Relaxed structures: Zr3Au

In Zr3Au, every Zr atom was replaced by V, Nb or Ta. Each began in the structure of Zr3Au, and the atoms and the lattice relaxed within its symmetry.

Zr3Au (Pm-3n), relaxed in r2SCAN+SOC (our DFT code):
{"group": "Pm-3n", "cell": {"a": 5.503}, "sites": [["Au", "2a", 0, 0, 0], ["Zr", "6c", 0, 0.5, 0.25]]}

Ta3Au (Pm-3n), held on the lattice of Zr3Au, relaxed in r2SCAN (our DFT code):
{"group": "Pm-3n", "cell": {"a": 5.51}, "sites": [["Au", "2a", 0, 0, 0], ["Ta", "6c", 0, 0.5, 0.25]]}

Ta3Au (Pm-3n), held on the lattice of Zr3Au, relaxed in PBE (VASP):
{"group": "Pm-3n", "cell": {"a": 5.523}, "sites": [["Au", "2a", 0, 0, 0], ["Ta", "6c", 0, 0.5, 0.25]]}

Ta3Au (Pm-3n), held on the lattice of Zr3Au, relaxed in r2SCAN+SOC (our DFT code):
{"group": "Pm-3n", "cell": {"a": 5.503}, "sites": [["Au", "2a", 0, 0, 0], ["Ta", "6c", 0, 0.5, 0.25]]}
